Trigonal AlNbCO from first principles

This crystal was built from AlNbCN (P3m1; itself made from NbN by substitution) by replacing N by O.

How was it computed?
PBEsol: plane-wave DFT, gave the structure
MACE-MPA-0: machine-learned potential, relaxed for itself

Computing times, on virtual CPUs of a shared Intel Xeon (Granite Rapids) server
Method | k-points | One run
PBEsol | 14×14×7 | 28 s on 1 CPU
MACE-MPA-0 | n/a | under 1 s on 1 CPU
One run is the wall time to compute the 4-atom cell from scratch, at fixed geometry with those k-points, plus any analysis of its bands, orbitals and charges, which differs between methods.

A machine-learned potential finds that this structure, once disturbed, distorts and gains at least 25 meV per atom. The formation energy's elemental references include diamond-cubic C. The plasma energy is the unscreened one, from the bands' slopes on the Fermi surface, which was sampled on a fine grid of its own, and not on the k-mesh. It is not the plasmon's energy, which is shifted by transitions between bands. Among metals that have been measured, Drude fits to optical data mostly come within 10% of such values for simple and noble metals. They are up to about 40% lower for transition metals and their compounds, and lower still for strongly correlated ones. The mean over directions is a root mean square. The product ρλ of resistivity and mean free path follows from the Fermi surface alone, which was sampled on a fine grid of its own, and not on the k-mesh. It assumes one mean free path λ for all electrons, and gives neither ρ nor λ by itself. The smaller it is, the less resistivity a thin film's or wire's surfaces add. As a guide to real films it is rough: among metals that have been measured, fits to resistivity against thickness match it for some, and are larger for most, at times tenfold. The mean over directions is a harmonic one.

Where are the atoms?
data_AlNbCO
_symmetry_space_group_name_H-M 'P3m1'
_symmetry_Int_Tables_number 156
_cell_length_a 3.184
_cell_length_b 3.184
_cell_length_c 5.661
_cell_angle_alpha 90
_cell_angle_beta 90
_cell_angle_gamma 120
loop_
_atom_site_label
_atom_site_fract_x
_atom_site_fract_y
_atom_site_fract_z
C1 0.3333 0.6667 0.3438
O1 0.6667 0.3333 0.925
Al1 0.3333 0.6667 0.9937
Nb1 0.6667 0.3333 0.5076

What does the calculation predict?
Formation energy (eV/atom): PBEsol gives −0.881, MACE-MPA-0 gives −0.950
Volume per atom (Å³): PBEsol gives 12.42, MACE-MPA-0 gives 12.60
Drude plasma energy (mean over directions), in eV: PBEsol gives 2.57
Resistivity times mean free path, ρλ (mean over directions), in 10⁻¹⁶ Ω m²: PBEsol gives 31.1

It has no band gap in PBEsol.

What is known of its stability?
At 0 K, PBEsol finds no imaginary vibration at the zone centre, though MACE-MPA-0 finds it unstable, with imaginary vibration in a supercell of 16 atoms (down to 43i cm⁻¹).